Orthorhombic YPdAu4 from first principles

This crystal was built from YPdAu4 (R3m; itself a constructed crystal) by relaxing it anew from a structure of space group Cmcm.

Method
Structure relaxed by r2SCAN in our DFT code. Relaxed separately: the hybrid HSE06 (our DFT code), PBEsol (our DFT code) and the machine-learned potential SevenNet-0.

Computing times, on virtual CPUs of a shared AMD EPYC server
Method | k-points | One run
r2SCAN (our DFT code) | 6×6×7 | 2.2 min on 1 CPU
r2SCAN (VASP) | 6×6×7 | not given
PBEsol (our DFT code) | 6×6×7 | 85 s on 1 CPU
HSE06 (our DFT code) | 6×6×7 | 46 s on 16 CPUs
HISS (our DFT code) | 6×6×7 | 47 s on 16 CPUs
SevenNet-0 | n/a | under 1 s on 1 CPU
One run is the wall time to compute the 12-atom cell from scratch, at fixed geometry with those k-points, plus any analysis of its bands, orbitals and charges, which differs between methods.

HSE06 tends to make a metal's bands too wide and its moments too large, so a GGA is often nearer to measurement. The density of states is a broadened average over interpolated bands, and can be 20% or more from the value at the Fermi level itself.

Properties
Property | Method and value
Formation energy (eV/atom) | r2SCAN gives −0.559, HSE06 gives −0.568, PBEsol gives −0.527, SevenNet-0 gives −0.537
Volume per atom (Å³) | r2SCAN gives 18.56, HSE06 gives 18.60, PBEsol gives 18.00, SevenNet-0 gives 19.30
Bulk modulus (GPa) | PBEsol gives 147
Density of states within 0.4 eV of E_F (states/eV per atom) | r2SCAN gives 0.32, HSE06 gives 0.27, PBEsol gives 0.33
Shear modulus (GPa) | PBEsol gives 29
Debye temperature from elasticity (K) | PBEsol gives 178
Highest phonon at Γ (cm⁻¹) | PBEsol gives 177, SevenNet-0 gives 151

It has no band gap in r2SCAN. It has none in HSE06 or HISS either.

Stability
At 0 K, PBEsol finds no imaginary vibration at the zone centre, though SevenNet-0 finds a vibration that is very soft or unstable. In r2SCAN another structure, of space group R3m, lies 12 meV/atom lower.

Structure
The crystal is orthorhombic, Cmcm (No. 63), with a = 5.589 Å, b = 16.590 Å, c = 4.803 Å. Its sites are Y 4c (0, 0.1222, 3/4); Pd 4c (0, 0.3719, 1/4); Au 8g (0.258, 0.0420, 1/4), 8g (0.252, 0.2081, 1/4).